Zr2CoAs4 (P-4m2)

Zr2CoAs4 was derived from Zr2CuAs4 (P-4m2) by replacing Cu by Co.

We optimised the atoms and lattice with plane-wave r2SCAN in our DFT code, keeping the symmetry. For comparison we relaxed it with the hybrid HSE06 (our DFT code), PBEsol (our DFT code) and the hybrid HSE12s+SOC (our DFT code).

Computing times, on virtual CPUs of a shared AMD EPYC server
Method | k-points | One run
r2SCAN (our DFT code) | 10×10×4 | 78 s on 1 CPU
PBEsol (our DFT code) | 10×10×4 | 45 s on 1 CPU
r2SCAN (our DFT code, second run) | 10×10×4 | 41 s on 1 CPU
OFR2 (VASP) | 10×10×4 | not given
HSE06 (our DFT code) | 8×8×3 | 57 s on 4 CPUs
HSE12s+SOC (our DFT code) | 8×8×3 | 3.4 min on 12 CPUs
PBEsol+DMFT (w2dynamics) | 10×10×4 | not given
One run is the wall time to compute the 7-atom cell from scratch, at fixed geometry with those k-points, plus any analysis of its bands, orbitals and charges, which differs between methods. DMFT's k-points and times are for primitive cells, which can have fewer atoms, and one run covers its bands and all the iterations of its loop.

The properties listed below are for a state with no moment on Co. HSE06 tends to make a metal's bands too wide and its moments too large, so a GGA is often nearer to measurement. HSE12s+SOC tends to make a metal's bands too wide and its moments too large, so a GGA is often nearer to measurement. HSE12s is a refit of the screened hybrid HSE06, with more exact exchange of half the range. The density of states is a broadened average over interpolated bands, and can be 20% or more from the value at the Fermi level itself.

Formation energy (eV/atom): r2SCAN gives −0.806, HSE06 gives −0.783, PBEsol gives −0.804
Volume per atom (Å³): r2SCAN gives 17.95, HSE06 gives 17.66, PBEsol gives 17.48, HSE12s+SOC gives 17.59
Bulk modulus (GPa): HSE06 gives 133, PBEsol gives 131
Density of states at E_F (states/eV per atom): r2SCAN gives 0.54, HSE06 gives 0.35, PBEsol gives 0.66, HSE12s+SOC gives 0.37
Shear modulus (GPa): HSE06 gives 58, PBEsol gives 49
Debye temperature from elasticity (K): HSE06 gives 362, PBEsol gives 333
Highest phonon at Γ (cm⁻¹): r2SCAN gives 341, HSE06 gives 355, PBEsol gives 345

It has no band gap in r2SCAN, and the states at the Fermi level are mainly Zr d, Co d and As p. It has none in HSE06 or HSE12s+SOC either. Dynamical mean-field theory (PBEsol+DMFT in w2dynamics; U = 7.3 eV and J = 0.88 eV on Co d; a static U of 2 eV on As p) describes the paramagnet at 600 K. Such results depend on U and J, and some true Mott insulators stay metals. The paramagnet is a Fermi liquid. It has a mass enhancement of 1.1 and no large unscreened d moment.

At 0 K, r2SCAN finds no imaginary vibration at the zone centre.

The crystal is tetragonal (P-4m2). Its primitive cell in extended XYZ format, in Å:
7
Lattice="-3.8506 0 0 0 -3.8506 0 0 0 8.474" pbc="T T T"
Co 0 0 0
As -1.925 -1.925 4.237
As 0 0 4.237
As 0 -1.925 7.335
As -1.925 0 1.139
Zr 0 -1.925 2.068
Zr -1.925 0 6.406